Relaxed structures: In2GaAs2Sb

In In2GaAs2Sb, one Ga atom in 6 (next to 3 As and 1 Sb) was replaced by Zn or Sn. All runs used one cell of 36 atoms, in which the atoms and the lattice relaxed.

In2GaAs2Sb (P1), relaxed in r2SCAN (our DFT code):
36
Lattice="-1.9881 4.3148 8.4195 -7.4663 2.158 -8.4224 -9.4562 -6.4754 -0.0014" pbc="T T T"
Sb -10.949 0 -6.977
Sb -14.383 -2.16 -5.663
Ga -12.895 -4.318 -5.187
Ga -12.894 -0.002 -5.187
As -8.504 -2.159 -4.157
As -8.504 2.157 -4.158
In -16.504 -2.16 -3.806
In -7.049 -0.001 -3.804
As -12.037 -4.317 -2.856
As -12.037 -0.001 -2.857
In -10.519 -2.159 -2.44
In -10.518 2.157 -2.44
As -15.552 -2.16 -1.367
As -6.096 -0.001 -1.365
In -4.597 -2.159 -1.119
In -14.052 -0.002 -1.121
In -4.596 2.157 -1.12
As -9.272 -2.159 -0.043
As -18.727 -0.003 -0.046
As -9.271 2.157 -0.044
Ga -7.94 -4.318 0.266
Ga -7.94 -0.001 0.266
Ga -7.939 4.315 0.265
Sb -12.938 -0.001 1.443
Sb -3.482 2.158 1.445
In -11.224 -2.159 1.745
In -1.768 0 1.747
In -11.223 2.157 1.745
Sb -6.916 -0.002 2.758
Sb -6.916 4.314 2.758
Ga -5.427 2.156 3.235
As -10.493 -2.16 4.263
In -9.037 -0.002 4.616
As -4.57 2.157 5.565
In -12.507 -2.16 5.98
As -8.085 -0.002 7.055

In2GaAs2Sb (P1), relaxed in PBEsol (our DFT code):
36
Lattice="-1.98 4.2967 8.3853 -7.4396 2.1487 -8.3889 -9.4227 -6.4499 -0.0017" pbc="T T T"
Sb -10.91 -0.001 -6.949
Sb -14.333 -2.152 -5.642
Ga -12.85 -4.302 -5.165
Ga -12.849 -0.003 -5.166
As -8.476 -2.15 -4.142
As -8.475 2.148 -4.143
In -16.444 -2.153 -3.792
In -7.023 -0.002 -3.79
As -11.993 -4.3 -2.841
As -11.992 -0.002 -2.842
In -10.482 -2.151 -2.429
In -10.481 2.147 -2.43
As -15.494 -2.153 -1.362
As -6.072 -0.001 -1.36
In -4.579 -2.151 -1.113
In -14 -0.004 -1.116
In -4.578 2.148 -1.114
As -9.237 -2.151 -0.046
As -18.658 -0.004 -0.049
As -9.236 2.147 -0.047
Ga -7.915 -4.301 0.266
Ga -7.914 -0.002 0.265
Ga -7.913 4.296 0.265
Sb -12.891 -0.002 1.437
Sb -3.469 2.149 1.439
In -11.182 -2.152 1.734
In -1.76 0 1.736
In -11.181 2.147 1.733
Sb -6.892 -0.002 2.746
Sb -6.891 4.296 2.745
Ga -5.408 2.146 3.223
As -10.457 -2.152 4.244
In -9.004 -0.003 4.596
As -4.552 2.148 5.547
In -12.463 -2.153 5.957
As -8.053 -0.003 7.026

In2GaAs2Sb (P1), relaxed in vdW-DF2 (VASP):
36
Lattice="-2.0708 4.51 8.7863 -7.8096 2.254 -8.7962 -9.8859 -6.7721 -0.0081" pbc="T T T"
Sb -11.444 -0.002 -7.288
Sb -15.041 -2.264 -5.915
Ga -13.488 -4.521 -5.429
Ga -13.486 -0.009 -5.429
As -8.886 -2.257 -4.351
As -8.884 2.255 -4.351
In -17.255 -2.262 -3.982
In -7.37 -0.002 -3.974
As -12.581 -4.516 -2.991
As -12.579 -0.004 -2.991
In -10.993 -2.26 -2.561
In -10.992 2.252 -2.561
As -16.249 -2.26 -1.442
As -6.365 0 -1.433
In -4.8 -2.256 -1.164
In -14.682 -0.004 -1.173
In -4.798 2.256 -1.164
As -19.588 -0.009 -0.058
As -9.706 -2.261 -0.049
As -9.704 2.252 -0.05
Ga -8.297 -4.517 0.273
Ga -8.296 -0.005 0.273
Ga -8.294 4.507 0.272
Sb -13.517 -0.004 1.499
Sb -3.633 2.256 1.508
In -11.747 -2.261 1.814
In -1.863 -0.001 1.823
In -11.745 2.251 1.814
Sb -7.23 -0.006 2.881
Sb -7.228 4.506 2.88
Ga -5.674 2.249 3.366
As -10.959 -2.259 4.436
In -9.443 -0.004 4.813
As -4.768 2.254 5.804
In -13.066 -2.262 6.226
As -8.438 -0.002 7.354

In2GaAs2Sb (P1), relaxed in HSE06 (our DFT code):
36
Lattice="-1.9839 4.3296 8.3945 -7.4205 2.1663 -8.3908 -9.4041 -6.4956 0.0051" pbc="T T T"
Sb -10.873 0.002 -6.945
Sb -14.303 -2.164 -5.63
Ga -12.831 -4.33 -5.172
Ga -12.831 0 -5.172
As -8.447 -2.164 -4.139
As -8.447 2.166 -4.139
In -16.42 -2.165 -3.781
In -7.016 0 -3.785
As -11.965 -4.329 -2.837
As -11.965 0.001 -2.837
In -10.459 -2.165 -2.433
In -10.459 2.166 -2.434
As -15.453 -2.165 -1.353
As -6.049 0 -1.358
In -4.568 -2.166 -1.103
In -13.973 0 -1.099
In -4.568 2.165 -1.104
As -9.226 -2.165 -0.035
As -18.63 0.001 -0.031
As -9.226 2.166 -0.036
Ga -7.893 -4.331 0.271
Ga -7.894 -0.001 0.27
Ga -7.894 4.33 0.27
Sb -3.452 2.166 1.446
Sb -12.856 0.001 1.45
In -11.187 -2.165 1.746
In -1.782 0 1.741
In -11.187 2.165 1.745
Sb -6.882 0 2.76
Sb -6.882 4.331 2.76
Ga -5.411 2.164 3.218
As -10.431 -2.165 4.256
In -9 -0.001 4.61
As -4.544 2.165 5.553
In -12.443 -2.166 5.962
As -8.032 -0.001 7.037

Zn substituting for Ga (next to 3 As and 1 Sb) in In2GaAs2Sb (P1), 1 in 6, relaxed in r2SCAN (our DFT code):
36
Lattice="-1.9924 4.3097 8.4303 -7.4618 2.1425 -8.4218 -9.4426 -6.4353 -0.01" pbc="T T T"
Sb -10.98 -0.006 -6.98
In -9.203 2.121 -6.687
Sb -14.386 -2.146 -5.701
Ga -12.904 -0.023 -5.161
Ga -12.891 -4.261 -5.149
As -8.496 -2.152 -4.162
As -8.492 2.159 -4.164
In -16.452 -2.127 -3.809
In -7.036 0 -3.805
As -12.019 0.01 -2.854
As -12.001 -4.295 -2.84
In -10.496 -2.127 -2.413
In -10.505 2.159 -2.442
As -15.543 -2.132 -1.353
As -6.091 -0.002 -1.364
In -14.051 0.039 -1.139
In -4.592 2.153 -1.119
As -9.252 -2.135 -0.046
As -18.703 0.005 -0.042
As -9.269 2.157 -0.04
Ga -7.96 -0.002 0.249
Zn -7.954 -4.289 0.258
Ga -7.964 4.313 0.273
Sb -12.971 0.014 1.453
Sb -3.478 2.154 1.45
In -11.183 -2.11 1.732
In -11.213 2.156 1.755
Sb -6.911 0.003 2.733
Sb -6.912 4.314 2.762
Ga -5.423 2.154 3.239
As -10.481 -2.128 4.257
In -8.997 0.015 4.628
As -4.566 2.161 5.561
In -12.475 -2.144 6.008
As -8.106 0.014 7.069
In -6.594 2.134 7.282

Zn substituting for Ga (next to 3 As and 1 Sb) in In2GaAs2Sb (P1), 1 in 6, relaxed in PBEsol (our DFT code):
36
Lattice="-1.9792 4.2919 8.4013 -7.4294 2.1311 -8.3954 -9.406 -6.4192 -0.0107" pbc="T T T"
Sb -10.937 -0.011 -6.958
In -9.163 2.105 -6.671
Sb -14.33 -2.147 -5.697
Ga -12.842 -4.255 -5.129
Ga -12.851 -0.035 -5.141
As -8.461 -2.149 -4.152
As -8.455 2.149 -4.156
In -16.38 -2.13 -3.801
In -7.003 -0.004 -3.796
As -11.95 -4.286 -2.828
As -11.964 0.002 -2.841
In -10.451 -2.129 -2.404
In -10.457 2.144 -2.433
As -15.476 -2.134 -1.353
As -6.062 -0.006 -1.361
In -13.99 0.029 -1.137
In -4.569 2.141 -1.115
As -9.206 -2.142 -0.049
As -18.616 0.005 -0.047
As -9.227 2.144 -0.044
Ga -7.93 -0.008 0.248
Zn -7.932 -4.28 0.259
Ga -7.931 4.293 0.272
Sb -12.918 0.005 1.446
Sb -3.462 2.145 1.445
In -11.135 -2.113 1.721
In -11.164 2.137 1.743
Sb -6.878 -0.003 2.719
Sb -6.877 4.295 2.747
Ga -5.399 2.141 3.232
As -10.437 -2.125 4.238
In -8.952 0.007 4.609
As -4.541 2.151 5.546
In -12.421 -2.145 5.989
As -8.078 0.009 7.051
In -6.561 2.118 7.258

Zn substituting for Ga (next to 3 As and 1 Sb) in In2GaAs2Sb (P1), 1 in 6, relaxed in vdW-DF2 (VASP):
36
Lattice="-2.0718 4.5066 8.805 -7.79 2.2401 -8.8032 -9.8651 -6.7515 -0.01" pbc="T T T"
Sb -11.458 -0.012 -7.297
Sb -15.026 -2.264 -5.957
Ga -13.469 -4.479 -5.386
Ga -13.475 -0.046 -5.402
As -8.864 -2.259 -4.357
As -8.857 2.256 -4.361
In -17.179 -2.248 -3.984
In -7.345 -0.007 -3.978
As -12.53 -4.508 -2.97
As -12.542 -0.003 -2.987
In -10.962 2.248 -2.56
In -10.955 -2.241 -2.527
As -16.226 -2.246 -1.423
As -6.353 -0.006 -1.432
In -14.664 0.025 -1.189
In -4.789 2.252 -1.165
As -9.67 -2.252 -0.044
As -19.538 -0.007 -0.044
As -9.689 2.249 -0.042
Zn -8.299 -4.505 0.267
Ga -8.31 -0.014 0.261
Ga -8.313 4.509 0.283
Sb -13.534 0 1.514
Sb -3.624 2.256 1.512
In -11.692 -2.229 1.811
In -1.838 -0.026 1.815
In -11.722 2.241 1.831
Sb -7.211 -0.01 2.859
Sb -7.21 4.508 2.886
Ga -5.662 2.243 3.377
As -10.935 -2.24 4.44
In -9.389 0 4.83
As -4.754 2.257 5.805
In -13.022 -2.262 6.271
As -8.452 0.006 7.377
In -6.871 2.224 7.61

Zn substituting for Ga (next to 3 As and 1 Sb) in In2GaAs2Sb (P1), 1 in 6, relaxed in HSE06 (our DFT code):
36
Lattice="-1.9989 4.2944 8.4318 -7.4763 2.1537 -8.4306 -9.4608 -6.4271 0.0005" pbc="T T T"
Sb -11.009 0.004 -6.987
In -9.22 2.132 -6.69
Sb -14.417 -2.134 -5.688
Ga -12.93 -0.009 -5.162
Ga -12.916 -4.244 -5.141
As -8.512 -2.147 -4.16
As -8.51 2.159 -4.168
In -16.484 -2.119 -3.803
In -7.047 0.005 -3.807
As -12.039 0.016 -2.851
As -12.019 -4.287 -2.829
In -10.516 -2.118 -2.414
In -10.524 2.162 -2.447
As -6.098 0.002 -1.367
As -15.568 -2.126 -1.349
In -14.075 0.045 -1.141
In -4.597 2.154 -1.124
As -9.285 -2.122 -0.043
As -18.755 -0.001 -0.04
As -9.297 2.157 -0.042
Ga -7.978 0.002 0.248
Zn -7.971 -4.283 0.263
Ga -7.982 4.308 0.268
Sb -3.491 2.15 1.447
Sb -13.006 0.017 1.455
In -11.206 -2.099 1.744
In -11.234 2.16 1.759
Sb -6.931 0.001 2.735
Sb -6.932 4.307 2.761
Ga -5.436 2.151 3.241
As -10.502 -2.135 4.266
In -9.015 0.008 4.631
As -4.573 2.151 5.565
In -12.5 -2.15 6.015
As -8.111 0.006 7.067
In -6.603 2.126 7.282

Sn substituting for Ga (next to 3 As and 1 Sb) in In2GaAs2Sb (P1), 1 in 6, relaxed in r2SCAN (our DFT code):
36
Lattice="-1.9834 4.3834 8.4249 -7.4765 2.1967 -8.4365 -9.4588 -6.5784 -0.0071" pbc="T T T"
Sb -10.968 -0.018 -6.989
Sb -14.334 -2.198 -5.546
Ga -12.887 -4.421 -5.175
Ga -12.912 0.04 -5.201
As -8.49 -2.185 -4.163
As -8.496 2.185 -4.165
In -16.547 -2.197 -3.788
In -7.048 0.002 -3.81
As -12.004 -4.39 -2.85
As -12.035 0.026 -2.881
In -10.546 -2.16 -2.492
In -10.522 2.201 -2.453
As -15.548 -2.207 -1.361
As -6.085 0.016 -1.37
In -4.581 -2.154 -1.133
In -14.046 -0.034 -1.134
In -4.589 2.192 -1.131
As -9.343 -1.999 -0.073
As -9.337 6.384 -0.061
As -9.281 2.2 -0.049
Ga -7.956 0.077 0.243
Sn -8.04 -4.388 0.265
Ga -7.946 4.311 0.272
Sb -12.947 0.021 1.443
Sb -3.452 2.193 1.435
In -11.235 2.195 1.746
In -11.268 -2.164 1.753
In -1.813 -0.031 1.765
Sb -6.91 0.014 2.73
Sb -6.899 4.372 2.762
Ga -5.422 2.186 3.216
As -10.472 -2.19 4.261
In -9.04 0.005 4.582
As -4.555 2.18 5.541
In -12.519 -2.225 5.948
As -7.986 -0.001 6.993

Sn substituting for Ga (next to 3 As and 1 Sb) in In2GaAs2Sb (P1), 1 in 6, relaxed in PBEsol (our DFT code):
36
Lattice="-1.9779 4.3542 8.4017 -7.461 2.1808 -8.4139 -9.4397 -6.5361 -0.008" pbc="T T T"
Sb -10.941 -0.022 -6.972
Sb -14.305 -2.184 -5.525
Ga -12.861 -4.399 -5.166
Ga -12.878 0.04 -5.188
As -8.476 -2.171 -4.153
As -8.483 2.169 -4.155
In -16.516 -2.185 -3.78
In -7.034 0.002 -3.801
As -12.007 0.024 -2.869
As -11.99 -4.361 -2.843
In -10.526 -2.154 -2.489
In -10.499 2.187 -2.442
As -15.517 -2.191 -1.361
As -6.074 0.013 -1.368
In -4.564 -2.137 -1.127
In -14.009 -0.039 -1.13
In -4.582 2.178 -1.126
As -9.329 -2.012 -0.076
As -9.259 2.184 -0.052
As -9.321 6.365 -0.065
Ga -7.934 0.064 0.246
Sn -7.995 -4.359 0.27
Ga -7.925 4.291 0.275
Sb -12.916 0.02 1.437
Sb -3.457 2.178 1.43
In -11.246 -2.159 1.748
In -11.202 2.178 1.737
In -1.809 -0.024 1.76
Sb -6.9 0.01 2.722
Sb -6.892 4.342 2.753
Ga -5.416 2.17 3.208
As -10.456 -2.176 4.248
In -9.023 0.003 4.565
As -4.545 2.166 5.529
In -12.497 -2.204 5.927
As -7.958 -0.001 6.965

Sn substituting for Ga (next to 3 As and 1 Sb) in In2GaAs2Sb (P1), 1 in 6, relaxed in vdW-DF2 (VASP):
36
Lattice="-2.0698 4.5512 8.8298 -7.851 2.2746 -8.8503 -9.9263 -6.8338 -0.0188" pbc="T T T"
Sb -11.504 -0.023 -7.341
Sb -15.054 -2.286 -5.82
Ga -13.535 0.033 -5.466
As -8.913 -2.273 -4.386
As -8.919 2.264 -4.379
In -17.366 -2.289 -3.983
In -7.397 -0.003 -3.998
As -12.619 -4.559 -3.013
As -12.621 0.014 -3.032
In -11.056 -2.265 -2.632
In -11.03 2.278 -2.581
As -16.317 -2.293 -1.451
As -6.387 0.009 -1.45
In -4.787 -2.235 -1.185
In -14.715 -0.046 -1.198
In -4.812 2.274 -1.182
As -9.825 -2.138 -0.08
As -9.746 2.277 -0.059
As -9.819 6.684 -0.071
Sn -8.37 -4.559 0.28
Ga -8.323 0.048 0.263
Ga -8.321 4.495 0.286
Sb -13.576 0.016 1.494
Sb -3.643 2.276 1.501
In -11.841 -2.266 1.834
In -11.787 2.272 1.817
In -1.917 -0.016 1.861
Sb -7.252 0.005 2.868
Sb -7.249 4.538 2.896
Ga -15.598 -0.051 3.377
Ga -5.694 2.267 3.367
As -10.991 -2.278 4.447
In -9.483 -0.002 4.789
As -4.77 2.265 5.803
In -13.13 -2.299 6.21
As -8.361 -0.002 7.301

Sn substituting for Ga (next to 3 As and 1 Sb) in In2GaAs2Sb (P1), 1 in 6, relaxed in HSE06 (our DFT code):
36
Lattice="-1.9878 4.3785 8.4388 -7.4772 2.1934 -8.4463 -9.4626 -6.5685 -0.0045" pbc="T T T"
Sb -10.973 -0.017 -6.996
Sb -14.342 -2.191 -5.559
Ga -12.891 -4.412 -5.175
Ga -12.913 0.043 -5.2
As -8.492 -2.181 -4.171
As -8.498 2.184 -4.171
In -16.543 -2.192 -3.792
In -7.043 0.003 -3.817
As -12.033 0.025 -2.877
As -12.005 -4.385 -2.848
In -10.544 -2.16 -2.491
In -10.522 2.198 -2.451
As -15.552 -2.201 -1.359
As -6.086 0.014 -1.371
In -4.573 -2.153 -1.134
In -14.041 -0.031 -1.132
In -4.583 2.189 -1.132
As -9.355 -2.008 -0.068
As -9.351 6.388 -0.057
As -9.295 2.196 -0.047
Ga -7.966 0.074 0.249
Sn -8.044 -4.38 0.271
Ga -7.957 4.312 0.277
Sb -12.956 0.021 1.45
Sb -3.462 2.19 1.439
In -11.278 -2.162 1.76
In -1.818 -0.028 1.768
In -11.245 2.193 1.751
Sb -6.918 0.014 2.736
Sb -6.908 4.37 2.767
Ga -5.431 2.185 3.226
As -10.479 -2.186 4.268
In -9.04 0.006 4.59
As -4.556 2.176 5.555
In -12.523 -2.221 5.963
As -7.995 0 7.01
